NdCo3Si2 (Imma)

The starting structure is that of ErCo3Si2 (Imma), with Er replaced by Nd.

Method
VASP relaxed the atoms and the lattice in PBE, with PBE PAW potentials (Si, Co, Nd_3), a 520 eV cutoff, Gaussian smearing of 0.1 eV and 6×6×6 k-points along the computed cell's own vectors. The spins are collinear and spin–orbit coupling is left out, so no moment has an orbital part. An atom's moment is the part within a sphere round it, so the atoms' moments needn't add up to the cell's.

Computing times, on virtual CPUs of a shared Intel Xeon server
Method | k-points | Work | Runs | Total CPU time
PBE (VASP) | 6×6×6 | 1 cell of 12 atoms, relaxed | 7 | 3.6 h
A total includes any relaxation, mostly from another method's geometry, and further runs for band edges, spin states, other properties or references, whose cells and meshes can differ.

The 4f electrons of Nd are frozen in the core, as in Nd³⁺, so no computed moment includes theirs. By Hund's rules the free ion has 3.27 μB, from spin and orbit together, and a crystal's field can lower that. The PBE formation energy is against the pure elements, each relaxed by the same method, and has no fitted corrections. In a test on known compounds, such values lay typically 0.05 eV per atom from measured enthalpies, and over 0.18 in one case of ten. It doesn't show whether the crystal is stable against other compounds.

Structure
The crystal is orthorhombic, Imma (No. 74), with a = 6.859 Å, b = 9.248 Å, c = 5.335 Å. These and the sites are of the conventional cell, and the computed one has 12 atoms.

Element | Site | Position | Spin moment in PBE, without the 4f electrons of Nd (μB)
Si | 8h | 0, 0.0797, 0.2042 | 0.00
Co | 4c | 1/4, 1/4, 1/4 | 0.00
Co | 8f | 0.2783, 0, 0 | 0.00
Nd | 4e | 0, 1/4, 0.7170 | 0.00

Results
Property | Method and value
Net spin moment of the 12-atom cell, without the 4f electrons of Nd | PBE gives 0.00 μB
Formation energy | PBE gives −0.650 eV/atom
Volume | PBE gives 14.10 Å³ per atom

In PBE the state given has no atom with a moment of 0.1 μB or more, and no gap or one of under 0.1 eV. Its spins started with sizes of 2.5 μB on Co. The crystal was first relaxed from a start with parallel spins, and two other patterns of signs were then tried at that geometry. Both ended with much the same moments as the first. An order that wasn't tried may lie lower. The relaxation kept the symmetry of the atoms and their starting spins. Any distortions of under 0.02 Å were then averaged out.